Relaxed structures: K2Te

In K2Te, a fraction x of the Te atoms was replaced by Se. Every composition used one cell of 12 atoms with 4 of these sites, and the atoms and the lattice relaxed.

K8Te3Se (Pm-3m), relaxed in PBEsol (VASP):
{"group": "Pm-3m", "cell": {"a": 7.98}, "sites": [["K", "8g", 0.244, 0.244, 0.244], ["Se", "1a", 0, 0, 0], ["Te", "3c", 0, 0.5, 0.5]]}

K8Te3Se (Pm-3m), relaxed in PBEsol+D3(BJ) (SIESTA):
{"group": "Pm-3m", "cell": {"a": 7.788}, "sites": [["K", "8g", 0.2436, 0.2436, 0.2436], ["Se", "1a", 0, 0, 0], ["Te", "3c", 0, 0.5, 0.5]]}

K4TeSe (P4/mmm), relaxed in PBEsol (VASP):
{"group": "P4/mmm", "cell": {"a": 5.547, "c": 7.891}, "sites": [["K", "4i", 0, 0.5, 0.2382], ["Se", "1a", 0, 0, 0], ["Te", "1d", 0.5, 0.5, 0.5]]}

K4TeSe (P4/mmm), relaxed in LDA (GPAW):
{"group": "P4/mmm", "cell": {"a": 5.421, "c": 7.713}, "sites": [["K", "4i", 0, 0.5, 0.2375], ["Se", "1a", 0, 0, 0], ["Te", "1d", 0.5, 0.5, 0.5]]}

K4TeSe (P4/mmm), relaxed in PBEsol+D3(BJ) (SIESTA):
{"group": "P4/mmm", "cell": {"a": 5.414, "c": 7.708}, "sites": [["K", "4i", 0, 0.5, 0.2373], ["Se", "1a", 0, 0, 0], ["Te", "1d", 0.5, 0.5, 0.5]]}

K8TeSe3 (Pm-3m), relaxed in PBEsol+D3(BJ) (SIESTA):
{"group": "Pm-3m", "cell": {"a": 7.559}, "sites": [["K", "8g", 0.2438, 0.2438, 0.2438], ["Se", "3d", 0, 0, 0.5], ["Te", "1b", 0.5, 0.5, 0.5]]}

K2Se (Fm-3m), relaxed in PBEsol+D3(BJ) (SIESTA):
{"group": "Fm-3m", "cell": {"a": 7.445}, "sites": [["K", "8c", 0.25, 0.25, 0.25], ["Se", "4a", 0, 0, 0]]}
